Relaxed structures: HfNbAlC

In HfNbAlC, one C atom in 8 (next to 6 Hf) was replaced by B or N. All runs used one cell of 32 atoms, in which the atoms and the lattice relaxed.

B substituting for C (next to 6 Hf) in HfNbAlC (P-3m1), 1 in 8, relaxed in r2SCAN:
{"group": "P-3m1", "cell": {"a": 6.397, "c": 14.154}, "sites": [["Al", "2d", "1/3", "2/3", 0.742], ["Al", "6i", 0.169, 0.338, 0.2573], ["B", "1a", 0, 0, 0], ["C", "1b", 0, 0, 0.5], ["C", "3e", 0, 0.5, 0], ["C", "3f", 0, 0.5, 0.5], ["Hf", "2d", "1/3", "2/3", 0.0889], ["Hf", "6i", 0.1688, 0.3375, 0.9088], ["Nb", "2d", "1/3", "2/3", 0.4154], ["Nb", "6i", 0.1665, 0.3331, 0.5854]]}

B substituting for C (next to 6 Hf) in HfNbAlC (P-3m1), 1 in 8, relaxed in PBEsol:
{"group": "P-3m1", "cell": {"a": 6.364, "c": 14.072}, "sites": [["Al", "2d", "1/3", "2/3", 0.7417], ["Al", "6i", 0.1685, 0.337, 0.2574], ["B", "1a", 0, 0, 0], ["C", "1b", 0, 0, 0.5], ["C", "3e", 0, 0.5, 0], ["C", "3f", 0, 0.5, 0.5], ["Hf", "2d", "1/3", "2/3", 0.0889], ["Hf", "6i", 0.169, 0.338, 0.9087], ["Nb", "2d", "1/3", "2/3", 0.4161], ["Nb", "6i", 0.1666, 0.3331, 0.5845]]}

N substituting for C (next to 6 Hf) in HfNbAlC (P-3m1), 1 in 8, relaxed in r2SCAN:
{"group": "P-3m1", "cell": {"a": 6.349, "c": 14.11}, "sites": [["Al", "2d", "1/3", "2/3", 0.7439], ["Al", "6i", 0.1654, 0.3308, 0.2565], ["C", "1b", 0, 0, 0.5], ["C", "3e", 0, 0.5, 0], ["C", "3f", 0, 0.5, 0.5], ["Hf", "2d", "1/3", "2/3", 0.0914], ["Hf", "6i", 0.1665, 0.3329, 0.9098], ["N", "1a", 0, 0, 0], ["Nb", "2d", "1/3", "2/3", 0.4131], ["Nb", "6i", 0.1667, 0.3335, 0.5864]]}

N substituting for C (next to 6 Hf) in HfNbAlC (P-3m1), 1 in 8, relaxed in PBEsol:
{"group": "P-3m1", "cell": {"a": 6.317, "c": 14.032}, "sites": [["Al", "2d", "1/3", "2/3", 0.7436], ["Al", "6i", 0.1656, 0.3311, 0.2568], ["C", "1b", 0, 0, 0.5], ["C", "3e", 0, 0.5, 0], ["C", "3f", 0, 0.5, 0.5], ["Hf", "2d", "1/3", "2/3", 0.0913], ["Hf", "6i", 0.1664, 0.3327, 0.9099], ["N", "1a", 0, 0, 0], ["Nb", "2d", "1/3", "2/3", 0.414], ["Nb", "6i", 0.1667, 0.3335, 0.5856]]}
